Relaxed structures: Ti2RhCo5

In Ti2RhCo5, one Co atom in 20 (next to 8 Co and 4 Ti) was replaced by Al or Mn. All runs used one cell of 32 atoms, in which the atoms and the lattice relaxed.

Ti2RhCo5 (I4/mmm), relaxed in PBEsol:
{"group": "I4/mmm", "cell": {"a": 5.062, "c": 7.173}, "sites": [["Co", "2b", 0, 0, 0.5], ["Co", "8f", 0.25, 0.25, 0.25], ["Rh", "2a", 0, 0, 0], ["Ti", "4c", 0, 0.5, 0]]}

Al substituting for Co (next to 8 Co and 4 Ti) in Ti2RhCo5 (I4/mmm), 1 in 20, spin-polarized, relaxed in PBEsol:
{"group": "I4/mmm", "cell": {"a": 7.241, "c": 14.188}, "sites": [["Al", "2a", 0, 0, 0], ["Co", "2b", 0, 0, 0.5], ["Co", "4d", 0, 0.5, 0.25], ["Co", "16n", 0, 0.2496, 0.3733], ["Co", "16n", 0, 0.2538, 0.125], ["Rh", "4c", 0, 0.5, 0], ["Rh", "4e", 0, 0, 0.2468], ["Ti", "8f", 0.25, 0.25, 0.25], ["Ti", "8h", 0.2377, 0.2377, 0.5]]}

Mn substituting for Co (next to 8 Co and 4 Ti) in Ti2RhCo5 (I4/mmm), 1 in 20, spin-polarized, relaxed in PBEsol:
{"group": "I4/mmm", "cell": {"a": 7.199, "c": 14.271}, "sites": [["Co", "2b", 0, 0, 0.5], ["Co", "4d", 0, 0.5, 0.25], ["Co", "16n", 0, 0.25, 0.3739], ["Co", "16n", 0, 0.2508, 0.1239], ["Mn", "2a", 0, 0, 0], ["Rh", "4c", 0, 0.5, 0], ["Rh", "4e", 0, 0, 0.2481], ["Ti", "8f", 0.25, 0.25, 0.25], ["Ti", "8h", 0.2418, 0.2418, 0.5]]}
